Monoclinic Co4AsP3S4 from first principles

This crystal was built from CoPS (Pmn21) by replacing 25% of the P by As in an ordered pattern.

VASP relaxed the cell in r2SCAN, with PBE PAW potentials (P, S, Co, As), a 450 eV cutoff, Gaussian smearing of 0.1 eV. That geometry also served for the hybrid HSE06 (VASP). A copy was also relaxed with PBEsol (VASP) and the machine-learned potential PET-OMat-S.

Computing times, on virtual CPUs of a shared Intel Xeon server
Method | k-points | One run
r2SCAN (VASP) | 7×7×7 | 3.7 min on 16 CPUs
PBEsol (VASP) | 7×7×7 | 2.5 min on 4 CPUs
HSE06 (VASP) | 4×4×4 | 31 min on 16 CPUs
G0W0@r2SCAN (VASP) | 3×3×3 | 36 min on 16 CPUs
evGW@r2SCAN (VASP) | 2×2×2 | 16 min on 16 CPUs
PET-OMat-S | n/a | under 1 s on 1 CPU
One run is the wall time to compute the 12-atom cell from scratch, at fixed geometry with those k-points, plus any analysis of its bands, orbitals and charges, which differs between methods.

The properties listed below are for a state with no moment on Co. The formation energy's elemental references include orthorhombic P and the S8 molecule.

The crystal is monoclinic (Cm). Its primitive cell in extended XYZ format, in Å:
12
Lattice="-3.3949 4.4724 -0.0116 -3.3949 -4.4724 0.0116 3.3949 -0.0142 5.428" pbc="T T T"
As 0 0.202 2.034
P -3.395 0.202 2.059
P -1.698 -0.227 4.767
P 1.698 -0.227 4.767
S 0 2.012 3.406
S 0 -2.511 3.344
S -1.708 -1.973 0.643
S -1.687 2.5 0.632
Co 0 -3.371 5.381
Co -3.395 1.091 0.01
Co -1.733 -1.128 2.734
Co -1.662 3.344 2.722

At 0 K, PET-OMat-S finds no imaginary vibration at the zone centre. Its r2SCAN energy of mixing from CoPS and CoAsS in the Pmn21 structure is +7 meV/atom.

Band gap (eV): r2SCAN gives 0.25, HSE06 gives 1.03, PBEsol gives 0.00
Formation energy (eV/atom): r2SCAN gives −0.588, PBEsol gives −0.662, PET-OMat-S gives −0.526
Volume per atom (Å³): r2SCAN gives 13.74, PBEsol gives 13.35, PET-OMat-S gives 13.95
Bulk modulus (GPa): PET-OMat-S gives 141